Crystal record: LiSbSSe (Amm2)

This crystal was built from CuBiSSe (Amm2; itself made from SnS by substitution) by replacing Bi by Sb, then replacing Cu by Li.

We optimised the atoms and lattice with plane-wave PBEsol in VASP, keeping the symmetry. For comparison we relaxed it with the machine-learned potential PET-MAD-S 1.6.

Computing times, on virtual CPUs of a shared server
Method | k-points | One run
PBEsol (VASP) | 11×11×11 | 1.9 min on 1 CPU
PET-MAD-S 1.6 | n/a | under 1 s on 1 CPU
One run is the wall time to compute the 4-atom cell from scratch, at fixed geometry with those k-points, plus any analysis of its bands, orbitals and charges, which differs between methods.

A machine-learned potential finds that this structure, once disturbed, distorts and gains at least 104 meV per atom. The formation energy's elemental references include the S8 molecule.

Method | Formation energy (eV/atom) | Volume per atom (Å³)
PBEsol | −0.536 | 21.45
PET-MAD-S 1.6 | −0.615 | 22.09

It has no band gap in PBEsol.

At 0 K, PET-MAD-S 1.6 finds it unstable, with imaginary vibration at the zone centre (down to 127i cm⁻¹).

The crystal is orthorhombic (Amm2). Its primitive cell in JSON:
{"lattice_angstrom": [[3.9719, 0.0, 0.0], [0.0, 1.8, 6.0002], [0.0, -1.8, 6.0002]], "species": ["S", "Li", "Se", "Sb"], "fractional": [[0.5, 0.3457, 0.3457], [0.5, 0.1479, 0.1479], [0.0, 0.5929, 0.5929], [0.0, 0.9135, 0.9135]]}

Li has 1 S at 2.37 and 4 Se at 2.76 Å; Sb has 4 S at 2.80 and 2 Se at 2.81 Å.